Relaxed structures: Mo2RhPt

One point defect at a time was put into Mo2RhPt: Pt-on-Mo antisite; Pt-on-Rh antisite; B interstitial. The perfect cell has 32 atoms. Its lattice was held, and the atoms relaxed.

Mo2RhPt (P4/mmm), relaxed in PBEsol:
{"group": "P4/mmm", "cell": {"a": 3.817, "c": 3.998}, "sites": [["Mo", "2e", 0, 0.5, 0.5], ["Pt", "1c", 0.5, 0.5, 0], ["Rh", "1a", 0, 0, 0]]}

Mo2RhPt (P4/mmm), relaxed in r2SCAN+rVV10+SOC:
{"group": "P4/mmm", "cell": {"a": 3.824, "c": 4.014}, "sites": [["Mo", "2e", 0, 0.5, 0.5], ["Pt", "1c", 0.5, 0.5, 0], ["Rh", "1a", 0, 0, 0]]}

A neutral Pt-on-Mo antisite in Mo2RhPt (P4/mmm), 32-atom cell, relaxed in r2SCAN:
{"group": "Fmmm", "cell": {"a": 8.053, "b": 15.34, "c": 15.34}, "sites": [["Mo", "4a", 0, 0, 0], ["Mo", "8c", 0, 0.25, 0.25], ["Mo", "8h", 0, 0.2489, 0], ["Mo", "8i", 0, 0, 0.2472], ["Mo", "16m", 0, 0.1247, 0.1257], ["Mo", "16m", 0, 0.1272, 0.3743], ["Pt", "4b", 0, 0, 0.5], ["Pt", "16k", 0.25, 0.1253, 0.25], ["Pt", "16o", 0.2485, 0.1254, 0], ["Rh", "16j", 0.25, 0.25, 0.1253], ["Rh", "16n", 0.2472, 0, 0.1255]]}

A neutral Pt-on-Mo antisite in Mo2RhPt (P4/mmm), 32-atom cell, relaxed in PBEsol:
{"group": "Fmmm", "cell": {"a": 7.996, "b": 15.268, "c": 15.268}, "sites": [["Mo", "4a", 0, 0, 0], ["Mo", "8c", 0, 0.25, 0.25], ["Mo", "8h", 0, 0.2487, 0], ["Mo", "8i", 0, 0, 0.248], ["Mo", "16m", 0, 0.1247, 0.1254], ["Mo", "16m", 0, 0.127, 0.374], ["Pt", "4b", 0, 0, 0.5], ["Pt", "16k", 0.25, 0.1252, 0.25], ["Pt", "16o", 0.2487, 0.1255, 0], ["Rh", "16j", 0.25, 0.25, 0.1253], ["Rh", "16n", 0.2478, 0, 0.1255]]}

A neutral Pt-on-Mo antisite in Mo2RhPt (P4/mmm), 32-atom cell, relaxed in r2SCAN+rVV10+SOC:
{"group": "Fmmm", "cell": {"a": 8.028, "b": 15.297, "c": 15.297}, "sites": [["Mo", "4a", 0, 0, 0], ["Mo", "8c", 0, 0.25, 0.25], ["Mo", "8h", 0, 0.2487, 0], ["Mo", "8i", 0, 0, 0.2477], ["Mo", "16m", 0, 0.1248, 0.1255], ["Mo", "16m", 0, 0.1269, 0.3742], ["Pt", "4b", 0, 0, 0.5], ["Pt", "16k", 0.25, 0.1252, 0.25], ["Pt", "16o", 0.2488, 0.1254, 0], ["Rh", "16j", 0.25, 0.25, 0.1253], ["Rh", "16n", 0.2477, 0, 0.1255]]}

A neutral Pt-on-Rh antisite in Mo2RhPt (P4/mmm), 32-atom cell, relaxed in r2SCAN:
{"group": "I4/mmm", "cell": {"a": 10.847, "c": 8.053}, "sites": [["Mo", "16k", 0.1254, 0.3746, 0.25], ["Mo", "16m", 0.1263, 0.1263, 0.2517], ["Pt", "2a", 0, 0, 0], ["Pt", "8i", 0, 0.2506, 0], ["Pt", "8j", 0, 0.2499, 0.5], ["Rh", "2b", 0, 0, 0.5], ["Rh", "4c", 0, 0.5, 0], ["Rh", "8h", 0.25, 0.25, 0]]}

A neutral Pt-on-Rh antisite in Mo2RhPt (P4/mmm), 32-atom cell, relaxed in PBEsol:
{"group": "I4/mmm", "cell": {"a": 10.796, "c": 7.996}, "sites": [["Mo", "16k", 0.1254, 0.3746, 0.25], ["Mo", "16m", 0.1262, 0.1262, 0.2518], ["Pt", "2a", 0, 0, 0], ["Pt", "8i", 0, 0.2506, 0], ["Pt", "8j", 0, 0.2499, 0.5], ["Rh", "2b", 0, 0, 0.5], ["Rh", "4c", 0, 0.5, 0], ["Rh", "8h", 0.25, 0.25, 0]]}

A neutral Pt-on-Rh antisite in Mo2RhPt (P4/mmm), 32-atom cell, relaxed in r2SCAN+rVV10+SOC:
{"group": "I4/mmm", "cell": {"a": 10.816, "c": 8.028}, "sites": [["Mo", "16k", 0.1255, 0.3745, 0.25], ["Mo", "16m", 0.1263, 0.1263, 0.2517], ["Pt", "2a", 0, 0, 0], ["Pt", "8i", 0, 0.2506, 0], ["Pt", "8j", 0, 0.2499, 0.5], ["Rh", "2b", 0, 0, 0.5], ["Rh", "4c", 0, 0.5, 0], ["Rh", "8h", 0.25, 0.25, 0.5]]}

A neutral B interstitial in Mo2RhPt (P4/mmm), 32-atom cell, relaxed in r2SCAN:
{"group": "Fmmm", "cell": {"a": 8.053, "b": 15.34, "c": 15.34}, "sites": [["B", "4a", 0, 0, 0], ["Mo", "8d", 0.25, 0, 0.25], ["Mo", "8e", 0.25, 0.25, 0], ["Mo", "8f", 0.25, 0.25, 0.25], ["Mo", "8g", 0.2349, 0, 0.5], ["Mo", "32p", 0.2484, 0.1262, 0.3737], ["Pt", "8h", 0, 0.1261, 0.5], ["Pt", "8h", 0, 0.1324, 0], ["Pt", "16m", 0, 0.1255, 0.2502], ["Rh", "8i", 0, 0, 0.1315], ["Rh", "8i", 0, 0, 0.3742], ["Rh", "16m", 0, 0.2497, 0.3741]]}

A neutral B interstitial in Mo2RhPt (P4/mmm), 32-atom cell, relaxed in PBEsol:
{"group": "Fmmm", "cell": {"a": 7.996, "b": 15.268, "c": 15.268}, "sites": [["B", "4a", 0, 0, 0], ["Mo", "8d", 0.25, 0, 0.25], ["Mo", "8e", 0.25, 0.25, 0], ["Mo", "8f", 0.25, 0.25, 0.25], ["Mo", "8g", 0.2342, 0, 0.5], ["Mo", "32p", 0.2487, 0.1262, 0.3738], ["Pt", "8h", 0, 0.1262, 0.5], ["Pt", "8h", 0, 0.1328, 0], ["Pt", "16m", 0, 0.1256, 0.2502], ["Rh", "8i", 0, 0, 0.1317], ["Rh", "8i", 0, 0, 0.3741], ["Rh", "16m", 0, 0.2497, 0.374]]}

A neutral B interstitial in Mo2RhPt (P4/mmm), 32-atom cell, relaxed in r2SCAN+rVV10+SOC:
{"group": "Fmmm", "cell": {"a": 8.028, "b": 15.297, "c": 15.297}, "sites": [["B", "4b", 0, 0, 0.5], ["Mo", "8d", 0.25, 0, 0.25], ["Mo", "8e", 0.25, 0.25, 0], ["Mo", "8f", 0.25, 0.25, 0.25], ["Mo", "8g", 0.2349, 0, 0], ["Mo", "32p", 0.2484, 0.1262, 0.1262], ["Pt", "8h", 0, 0.1261, 0], ["Pt", "8h", 0, 0.1324, 0.5], ["Pt", "16m", 0, 0.1255, 0.2498], ["Rh", "8i", 0, 0, 0.1258], ["Rh", "8i", 0, 0, 0.3685], ["Rh", "16m", 0, 0.2497, 0.1259]]}
